Relaxed structures: MgSc4Ag2Zn

In MgSc4Ag2Zn, one Mg atom in 4 was replaced by In or Pb. All runs used one cell of 32 atoms, in which the atoms and the lattice relaxed.

In substituting for Mg in MgSc4Ag2Zn (R-3m), 1 in 4, relaxed in r2SCAN (VASP):
{"group": "R-3m", "cell": {"a": 9.725, "c": 23.803}, "sites": [["Ag", "6c", 0, 0, 0.2558], ["Ag", "18h", 0.0067, 0.5034, 0.256], ["In", "3a", 0, 0, 0], ["Mg", "9e", 0, 0.5, 0], ["Sc", "6c", 0, 0, 0.1303], ["Sc", "6c", 0, 0, 0.3807], ["Sc", "18h", 0.0006, 0.5003, 0.6187], ["Sc", "18h", 0.0008, 0.5004, 0.8694], ["Zn", "3b", 0, 0, 0.5], ["Zn", "9d", 0, 0.5, 0.5]]}

In substituting for Mg in MgSc4Ag2Zn (R-3m), 1 in 4, relaxed in PBEsol (GPAW):
{"group": "R-3m", "cell": {"a": 9.619, "c": 23.541}, "sites": [["Ag", "6c", 0, 0, 0.2553], ["Ag", "18h", 0.0056, 0.5028, 0.2556], ["In", "3a", 0, 0, 0], ["Mg", "9e", 0, 0.5, 0], ["Sc", "6c", 0, 0, 0.13], ["Sc", "6c", 0, 0, 0.3806], ["Sc", "18h", 0.0007, 0.5004, 0.6189], ["Sc", "18h", 0.0008, 0.5004, 0.8695], ["Zn", "3b", 0, 0, 0.5], ["Zn", "9d", 0, 0.5, 0.5]]}

Pb substituting for Mg in MgSc4Ag2Zn (R-3m), 1 in 4, relaxed in r2SCAN (VASP):
{"group": "R-3m", "cell": {"a": 9.744, "c": 23.816}, "sites": [["Ag", "6c", 0, 0, 0.2557], ["Ag", "18h", 0.0127, 0.5064, 0.2547], ["Mg", "9e", 0, 0.5, 0], ["Pb", "3a", 0, 0, 0], ["Sc", "6c", 0, 0, 0.1313], ["Sc", "6c", 0, 0, 0.3798], ["Sc", "18h", 0.0011, 0.5006, 0.8696], ["Sc", "18h", 0.0013, 0.5007, 0.3815], ["Zn", "3b", 0, 0, 0.5], ["Zn", "9d", 0, 0.5, 0.5]]}

Pb substituting for Mg in MgSc4Ag2Zn (R-3m), 1 in 4, relaxed in PBEsol (GPAW):
{"group": "R-3m", "cell": {"a": 9.638, "c": 23.558}, "sites": [["Ag", "6c", 0, 0, 0.2553], ["Ag", "18h", 0.0109, 0.5054, 0.2544], ["Mg", "9e", 0, 0.5, 0], ["Pb", "3a", 0, 0, 0], ["Sc", "6c", 0, 0, 0.1311], ["Sc", "6c", 0, 0, 0.3799], ["Sc", "18h", 0.0009, 0.5005, 0.8697], ["Sc", "18h", 0.0013, 0.5007, 0.3813], ["Zn", "3b", 0, 0, 0.5], ["Zn", "9d", 0, 0.5, 0.5]]}
